Relaxed structures: MnZnSSe

In MnZnSSe, every Mn atom was replaced by Cr, Fe or Ni. Each began in the structure of MnZnSSe, and the atoms and the lattice relaxed within its symmetry.

FeZnSSe (Cm), held on the lattice of MnZnSSe, spin-polarized, relaxed in PBE (GPAW):
{"group": "Cm", "cell": {"a": 6.844, "b": 4.003, "c": 6.917, "beta": 109.24}, "sites": [["Fe", "2a", 0.4899, 0, 0.4844], ["S", "2a", 0.1258, 0, 0.3828], ["Se", "2a", 0.1261, 0.5, 0.8692], ["Zn", "2a", 0.0082, 0, 0.0135]]}
